Relaxed structures: Cd5Se2Te3

One point defect at a time was put into Cd5Se2Te3: Te-on-Se antisite; Te vacancy (site 2 of 2). The perfect cell has 30 atoms. Its lattice was held, and the atoms relaxed.

A neutral Te-on-Se antisite in Cd5Se2Te3 (Imm2), 30-atom cell, relaxed in HSE06:
30
Lattice="-4.5259 0 6.3834 9.0517 0 6.3834 2.2629 11.31 -3.1917" pbc="T T T"
Se 2.294 9.11 -1.586
Cd 4.531 9.038 -0.109
Cd 0.111 9.037 -0.04
Cd 0.002 0.001 0.08
Cd 0.006 4.381 0.072
Se -0.006 2.205 1.599
Te 0.017 6.766 1.617
Te 4.499 6.766 1.563
Cd 2.25 2.278 3.057
Cd 6.771 6.819 3.209
Cd -2.259 6.935 3.273
Cd 2.275 6.918 3.29
Te -2.246 0.02 4.799
Te 2.24 0.017 4.75
Te -2.269 4.517 4.768
Te 2.264 4.51 4.784
Te 6.795 4.479 4.783
Se 2.234 9.11 4.795
Te 6.787 9.114 4.808
Cd 4.41 9.038 6.341
Cd 4.512 0.122 6.4
Cd -0.012 4.361 6.441
Cd 4.533 4.39 6.443
Cd 0.01 0.018 6.48
Se 0.001 2.211 8.001
Se 4.532 2.246 7.997
Te 4.534 6.763 7.979
Cd 2.272 2.26 9.44
Cd 6.794 2.264 9.453
Te 2.268 0.026 11.16

A neutral Te-on-Se antisite in Cd5Se2Te3 (Imm2), 30-atom cell, relaxed in PBEsol:
30
Lattice="-4.4791 0 6.3095 8.9583 0 6.3095 2.2396 11.1878 -3.1548" pbc="T T T"
Se 2.271 9.017 -1.564
Cd 4.485 8.937 -0.106
Cd 0.11 8.935 -0.039
Cd 0.002 0 0.075
Cd 0.007 4.329 0.07
Te 4.451 6.687 1.543
Se -0.006 2.178 1.582
Te 0.018 6.687 1.599
Cd 2.224 2.258 3.021
Cd 6.699 6.752 3.172
Cd -2.235 6.867 3.236
Cd 2.253 6.848 3.254
Te -2.221 0.02 4.743
Te 2.216 0.017 4.693
Te 6.726 4.435 4.727
Te -2.245 4.473 4.71
Te 2.241 4.465 4.73
Se 2.211 9.016 4.741
Te 6.716 9.021 4.755
Cd 4.465 0.123 6.322
Cd 4.363 8.936 6.268
Cd 0.012 0.02 6.404
Cd -0.014 4.306 6.365
Cd 4.487 4.337 6.368
Se 0 2.184 7.914
Se 4.486 2.219 7.908
Te 4.488 6.684 7.887
Cd 2.249 2.238 9.329
Cd 6.725 2.24 9.343
Te 2.245 0.026 11.029

A neutral Te-on-Se antisite in Cd5Se2Te3 (Imm2), 30-atom cell, relaxed in r2SCAN:
30
Lattice="-4.5228 0 6.3702 9.0456 0 6.3702 2.2614 11.2986 -3.1851" pbc="T T T"
Se 2.293 9.105 -1.581
Cd 4.528 9.027 -0.11
Cd 0.113 9.026 -0.04
Cd 0.002 0.001 0.079
Cd 0.007 4.372 0.073
Se -0.007 2.2 1.597
Te 0.018 6.757 1.616
Te 4.495 6.756 1.557
Cd 2.247 2.278 3.046
Cd 6.765 6.816 3.204
Cd -2.258 6.934 3.269
Cd 2.275 6.915 3.287
Te 2.237 0.018 4.737
Te -2.243 0.021 4.79
Te -2.268 4.513 4.757
Te 2.263 4.505 4.775
Te 6.791 4.474 4.772
Se 2.232 9.104 4.786
Te 6.782 9.109 4.8
Cd 4.405 9.027 6.327
Cd 4.508 0.126 6.384
Cd -0.013 4.35 6.427
Cd 4.531 4.381 6.431
Cd 0.012 0.019 6.468
Se 0.001 2.206 7.987
Se 4.53 2.242 7.983
Te 4.531 6.753 7.963
Cd 2.271 2.259 9.416
Cd 6.79 2.262 9.431
Te 2.267 0.027 11.136

A neutral Te vacancy (site 2 of 2) in Cd5Se2Te3 (Imm2), 30-atom cell, relaxed in HSE06:
29
Lattice="-4.5259 0 6.3834 9.0517 0 6.3834 2.2629 11.31 -3.1917" pbc="T T T"
Se 2.324 9.147 -1.618
Cd 4.501 9.087 0.011
Cd 0.015 4.358 0.081
Se 0.061 2.163 1.574
Te 0.038 6.811 1.601
Te 4.467 6.776 1.655
Cd 2.238 2.223 3.203
Cd 6.766 6.904 3.26
Cd -2.248 6.952 3.272
Cd 2.262 6.99 3.408
Te -2.225 4.499 4.793
Te 2.204 4.534 4.847
Te 6.795 4.496 4.788
Se 6.764 9.135 4.761
Se 2.207 9.175 4.884
Te 1.997 0 4.953
Cd 9.075 8.664 5.898
Cd -3.64 0 6.274
Cd 4.554 0 6.301
Cd 4.489 9.148 6.32
Cd -0.773 0 6.419
Cd 4.503 4.406 6.452
Cd -0.001 4.32 6.599
Se 4.501 2.175 7.952
Te 4.532 6.815 7.979
Se -0.056 2.135 8.075
Cd 6.812 2.646 9.09
Cd 2.226 2.162 9.512
Te 2.551 0 11.296

A neutral Te vacancy (site 2 of 2) in Cd5Se2Te3 (Imm2), 30-atom cell, relaxed in PBEsol:
29
Lattice="-4.4791 0 6.3095 8.9583 0 6.3095 2.2396 11.1878 -3.1548" pbc="T T T"
Se 2.306 9.081 -1.615
Cd 4.45 8.993 0.008
Cd 0.01 4.305 0.089
Se 0.067 2.106 1.54
Te 0.041 6.731 1.592
Te 4.419 6.704 1.637
Cd 2.21 2.194 3.163
Cd 6.7 6.839 3.228
Cd -2.23 6.883 3.243
Cd 2.24 6.923 3.382
Te 6.724 4.446 4.728
Te -2.198 4.457 4.747
Se 6.686 9.048 4.71
Te 2.179 4.483 4.792
Se 2.181 9.104 4.824
Te 1.957 0 4.912
Cd 8.986 8.569 5.829
Cd -3.589 0 6.168
Cd 4.507 0 6.222
Cd 4.441 9.057 6.25
Cd -0.767 0 6.31
Cd 4.46 4.349 6.383
Cd 0.001 4.264 6.536
Se 4.446 2.14 7.865
Te 4.484 6.742 7.882
Se -0.059 2.084 7.979
Cd 6.747 2.619 8.984
Cd 2.201 2.131 9.405
Te 2.546 0 11.189

A neutral Te vacancy (site 2 of 2) in Cd5Se2Te3 (Imm2), 30-atom cell, relaxed in r2SCAN:
29
Lattice="-4.5228 0 6.3702 9.0456 0 6.3702 2.2614 11.2986 -3.1851" pbc="T T T"
Se 2.326 9.159 -1.62
Cd 4.498 9.083 0.009
Cd 0.013 4.349 0.091
Se 0.065 2.14 1.565
Te 0.04 6.81 1.602
Te 4.464 6.77 1.653
Cd 2.237 2.216 3.194
Cd -2.248 6.95 3.276
Cd 6.764 6.905 3.26
Cd 2.264 6.993 3.413
Te -2.221 4.489 4.787
Te 2.203 4.528 4.838
Te 6.791 4.488 4.776
Se 6.757 9.136 4.756
Se 2.202 9.187 4.871
Te 1.983 0 4.953
Cd 9.073 8.665 5.885
Cd -3.628 0 6.231
Cd 4.548 0 6.282
Cd 4.483 9.146 6.304
Cd -0.792 0 6.373
Cd 4.503 4.394 6.445
Cd 0.002 4.306 6.598
Se 4.496 2.163 7.941
Te 4.53 6.81 7.962
Se -0.059 2.111 8.056
Cd 6.812 2.634 9.07
Cd 2.221 2.153 9.489
Te 2.558 0 11.284
